Relaxed structures: Ta2W2Ru

In Ta2W2Ru, every Ru atom was replaced by Cu or Ag. Each began in the structure of Ta2W2Ru, and the atoms and the lattice relaxed within its symmetry.

Ta2W2Ru (I4/mmm), relaxed in optB86b-vdW (VASP):
{"group": "I4/mmm", "cell": {"a": 3.186, "c": 15.975}, "sites": [["Ru", "2a", 0, 0, 0], ["Ta", "4e", 0, 0, 0.4013], ["W", "4e", 0, 0, 0.2017]]}

Ta2W2Ru (I4/mmm), relaxed in vdW-DF2 (VASP):
{"group": "I4/mmm", "cell": {"a": 3.264, "c": 16.376}, "sites": [["Ru", "2a", 0, 0, 0], ["Ta", "4e", 0, 0, 0.4009], ["W", "4e", 0, 0, 0.2017]]}

Ta2W2Ru (I4/mmm), relaxed in LAK (VASP):
{"group": "I4/mmm", "cell": {"a": 3.214, "c": 16.192}, "sites": [["Ru", "2a", 0, 0, 0], ["Ta", "4e", 0, 0, 0.4002], ["W", "4e", 0, 0, 0.2024]]}

Ta2W2Cu (I4/mmm), relaxed in optB86b-vdW (VASP):
{"group": "I4/mmm", "cell": {"a": 3.21, "c": 15.462}, "sites": [["Cu", "2a", 0, 0, 0], ["Ta", "4e", 0, 0, 0.405], ["W", "4e", 0, 0, 0.2003]]}

Ta2W2Cu (I4/mmm), relaxed in vdW-DF2 (VASP):
{"group": "I4/mmm", "cell": {"a": 3.283, "c": 15.935}, "sites": [["Cu", "2a", 0, 0, 0], ["Ta", "4e", 0, 0, 0.4044], ["W", "4e", 0, 0, 0.2005]]}

Ta2W2Cu (I4/mmm), relaxed in LAK (VASP):
{"group": "I4/mmm", "cell": {"a": 3.221, "c": 15.906}, "sites": [["Cu", "2a", 0, 0, 0], ["Ta", "4e", 0, 0, 0.4038], ["W", "4e", 0, 0, 0.2018]]}

Ta2W2Ag (I4/mmm), relaxed in PBEsol (our DFT code):
{"group": "I4/mmm", "cell": {"a": 3.202, "c": 16.35}, "sites": [["Ag", "2a", 0, 0, 0], ["Ta", "4e", 0, 0, 0.3953], ["W", "4e", 0, 0, 0.2032]]}

Ta2W2Ag (I4/mmm), relaxed in optB86b-vdW (VASP):
{"group": "I4/mmm", "cell": {"a": 3.218, "c": 16.449}, "sites": [["Ag", "2a", 0, 0, 0], ["Ta", "4e", 0, 0, 0.3952], ["W", "4e", 0, 0, 0.2032]]}

Ta2W2Ag (I4/mmm), relaxed in vdW-DF2 (VASP) (doubtful: it relaxed to a cell whose proportions differ from the given one's by over 8%):
{"group": "I4/mmm", "cell": {"a": 3.195, "c": 18.294}, "sites": [["Ag", "2a", 0, 0, 0], ["Ta", "4e", 0, 0, 0.39], ["W", "4e", 0, 0, 0.207]]}

Ta2W2Ag (I4/mmm), relaxed in LAK (VASP) (doubtful: it relaxed to a cell whose proportions differ from the given one's by over 8%):
{"group": "I4/mmm", "cell": {"a": 3.182, "c": 17.606}, "sites": [["Ag", "2a", 0, 0, 0], ["Ta", "4e", 0, 0, 0.3915], ["W", "4e", 0, 0, 0.2067]]}

Ta2W2Ag (I4/mmm), relaxed in HSE06 (our DFT code):
{"group": "I4/mmm", "cell": {"a": 3.223, "c": 16.418}, "sites": [["Ag", "2a", 0, 0, 0], ["Ta", "4e", 0, 0, 0.3949], ["W", "4e", 0, 0, 0.2029]]}

Ta2W2Ag (I4/mmm), held on the lattice of Ta2W2Ru, relaxed in r2SCAN (our DFT code):
{"group": "I4/mmm", "cell": {"a": 3.184, "c": 15.997}, "sites": [["Ag", "2a", 0, 0, 0], ["Ta", "4e", 0, 0, 0.3965], ["W", "4e", 0, 0, 0.2024]]}

Ta2W2Ag (I4/mmm), held on the lattice of Ta2W2Ru, relaxed in PBEsol (our DFT code):
{"group": "I4/mmm", "cell": {"a": 3.169, "c": 15.891}, "sites": [["Ag", "2a", 0, 0, 0], ["Ta", "4e", 0, 0, 0.3968], ["W", "4e", 0, 0, 0.2024]]}

Ta2W2Ag (I4/mmm), held on the lattice of Ta2W2Ru, relaxed in optB86b-vdW (VASP):
{"group": "I4/mmm", "cell": {"a": 3.186, "c": 15.974}, "sites": [["Ag", "2a", 0, 0, 0], ["Ta", "4e", 0, 0, 0.3968], ["W", "4e", 0, 0, 0.2023]]}

Ta2W2Ag (I4/mmm), held on the lattice of Ta2W2Ru, relaxed in vdW-DF2 (VASP):
{"group": "I4/mmm", "cell": {"a": 3.264, "c": 16.377}, "sites": [["Ag", "2a", 0, 0, 0], ["Ta", "4e", 0, 0, 0.3957], ["W", "4e", 0, 0, 0.2023]]}

Ta2W2Ag (I4/mmm), held on the lattice of Ta2W2Ru, relaxed in LAK (VASP):
{"group": "I4/mmm", "cell": {"a": 3.215, "c": 16.192}, "sites": [["Ag", "2a", 0, 0, 0], ["Ta", "4e", 0, 0, 0.3955], ["W", "4e", 0, 0, 0.2029]]}

Ta2W2Ag (I4/mmm), held on the lattice of Ta2W2Ru, relaxed in HSE06 (our DFT code):
{"group": "I4/mmm", "cell": {"a": 3.177, "c": 15.992}, "sites": [["Ag", "2a", 0, 0, 0], ["Ta", "4e", 0, 0, 0.3964], ["W", "4e", 0, 0, 0.2023]]}
